Relaxed structures: Co2NiSi6

A uniaxial stress strained Co2NiSi6 along [100]. Positive strain is tensile. Indices refer to the conventional cell of the ordered crystal (I4/mmm). On the cubic axes of the simpler crystal in which Co and Ni aren't told apart, [100] is of the type <110>. The atoms and the rest of the lattice relaxed, so that the only stress is the imposed one.

Co2NiSi6 (I4/mmm), -2% uniaxial strain along [100], relaxed in PBE:
{"group": "Immm", "cell": {"a": 3.723, "b": 3.799, "c": 16.349}, "sites": [["Co", "4i", 0, 0, 0.3341], ["Ni", "2a", 0, 0, 0], ["Si", "4j", 0, 0.5, 0.0845], ["Si", "4j", 0, 0.5, 0.2508], ["Si", "4j", 0, 0.5, 0.4136]]}

Co2NiSi6 (I4/mmm), -1% uniaxial strain along [100], relaxed in PBE:
{"group": "Immm", "cell": {"a": 3.761, "b": 3.798, "c": 16.243}, "sites": [["Co", "4i", 0, 0, 0.3341], ["Ni", "2a", 0, 0, 0], ["Si", "4j", 0, 0.5, 0.0849], ["Si", "4j", 0, 0.5, 0.2504], ["Si", "4j", 0, 0.5, 0.4142]]}

Co2NiSi6 (I4/mmm), +1% uniaxial strain along [100], relaxed in PBE:
{"group": "Immm", "cell": {"a": 3.799, "b": 3.837, "c": 16.045}, "sites": [["Co", "4i", 0, 0, 0.3342], ["Ni", "2a", 0, 0, 0], ["Si", "4j", 0, 0.5, 0.0848], ["Si", "4j", 0, 0.5, 0.2504], ["Si", "4j", 0, 0.5, 0.4143]]}

Co2NiSi6 (I4/mmm), +2% uniaxial strain along [100], relaxed in PBE:
{"group": "Immm", "cell": {"a": 3.799, "b": 3.875, "c": 15.953}, "sites": [["Co", "4i", 0, 0, 0.3343], ["Ni", "2a", 0, 0, 0], ["Si", "4j", 0, 0.5, 0.0844], ["Si", "4j", 0, 0.5, 0.2507], ["Si", "4j", 0, 0.5, 0.4139]]}

Co2NiSi6 (I4/mmm), +2% uniaxial strain along [100], other dimensions held, relaxed in PBE:
{"group": "Immm", "cell": {"a": 3.799, "b": 3.875, "c": 16.138}, "sites": [["Co", "4i", 0, 0, 0.3342], ["Ni", "2a", 0, 0, 0], ["Si", "4j", 0, 0.5, 0.0845], ["Si", "4j", 0, 0.5, 0.2507], ["Si", "4j", 0, 0.5, 0.4138]]}
